Trigonal BaAuGa2 from first principles

The starting structure is a calculated one from the Alexandria database (agm001952106).

VASP relaxed the cell in r2SCAN, with PBE PAW potentials (Ga_d, Ba_sv_GW, Au), a 520 eV cutoff, Gaussian smearing of 0.1 eV. That geometry also served for the hybrid HSE06 (VASP). A copy was also relaxed with PBEsol (GPAW) and the machine-learned potential PET-OMat-S.

Computing times, on virtual CPUs of a shared Intel Xeon server
Method | k-points | One run
r2SCAN (VASP) | 10×10×10 | not given
r2SCAN (GPAW) | 10×10×10 | 3.1 min on 6 CPUs
PBEsol (GPAW) | 10×10×10 | 2.4 min on 2 CPUs
TM (VASP) | 10×10×10 | not given
HSE06 (VASP) | 10×10×10 | not given
PET-OMat-S | n/a | under 1 s on 1 CPU
One run is the wall time to compute the 4-atom cell from scratch, at fixed geometry with those k-points, plus any analysis of its bands, orbitals and charges, which differs between methods. HSE06 (VASP) takes its exact exchange from every second k-point along each axis.

The Fermi velocity is from interpolated bands, which at times puts it 10 to 20% too low. HSE06 tends to make a metal's bands too wide and its moments too large, so a GGA is often nearer to measurement. The density of states is a broadened average over interpolated bands, and can be 20% or more from the value at the Fermi level itself.

{"space_group": "R-3m (No. 166, hexagonal axes)", "abc_angstrom": [4.405, 4.405, 18.24], "angles": [90, 90, 120], "sites": [["Ga", "6c", 0, 0, 0.2077], ["Ba", "3a", 0, 0, 0], ["Au", "3b", 0, 0, 0.5]]}

At 0 K, PET-OMat-S finds no imaginary vibration in a supercell of 32 atoms.

Property | r2SCAN | HSE06 | PBEsol | PET-OMat-S
Formation energy (eV/atom) | −0.556 | n/a | −0.520 | −0.504
Volume per atom (Å³) | 25.55 | n/a | 24.89 | 26.14
Bulk modulus (GPa) | n/a | n/a | n/a | 49
Density of states at E_F (states/eV per atom) | 0.63 | 0.54 | 0.68 | n/a
Mean Fermi velocity (10⁵ m/s) | 4.8 | 5.7 | 4.7 | n/a

It has no band gap in r2SCAN. It has none in HSE06 either.